ReNiAs (F-43m)

ReNiAs was modelled from ReNiSb (F-43m; itself made from CuMnSb by substitution) by replacing Sb by As.

We optimised the atoms and lattice with plane-wave PBEsol in VASP, keeping the symmetry. For comparison we relaxed it with the machine-learned potential MACE-MPA-0 and rSCAN (GPAW).

Computing times, on virtual CPUs of a shared server
Method | k-points | One run
PBEsol (VASP) | 10×10×10 | not given
rSCAN (GPAW) | 10×10×10 | 92 s on 2 CPUs
MACE-MPA-0 | n/a | under 1 s on 1 CPU
One run is the wall time to compute the 3-atom cell from scratch, at fixed geometry with those k-points, plus any analysis of its bands, orbitals and charges, which differs between methods.

A machine-learned potential finds that this structure, once disturbed, distorts and gains at least 548 meV per atom. The density of states is a broadened average over interpolated bands, and can be 20% or more from the value at the Fermi level itself. The properties listed below are for a state with no moment on Ni. The Fermi velocity is from interpolated bands, which at times puts it 10 to 20% too low.

{"space_group": "F-43m (No. 216)", "abc_angstrom": [5.603, 5.603, 5.603], "angles": [90, 90, 90], "sites": [["Ni", "4c", 0.25, 0.25, 0.25], ["As", "4a", 0, 0, 0], ["Re", "4b", 0, 0, 0.5]]}

Property | PBEsol | MACE-MPA-0 | rSCAN
Formation energy (eV/atom) | 0.667 | 0.696 | n/a
Volume per atom (Å³) | 14.66 | 15.15 | 14.75
Density of states at E_F (states/eV per atom) | 1.30 | n/a | 1.09
Highest phonon at Γ (cm⁻¹) | 221 | 172 | n/a
Mean Fermi velocity (10⁵ m/s) | 1.9 | n/a | 2.0

It has no band gap in PBEsol, and the states at the Fermi level are mainly Re d and Ni d.

At 0 K, PBEsol finds no imaginary vibration at the zone centre, though MACE-MPA-0 finds it unstable against strain. In PBEsol it is unstable against its elements.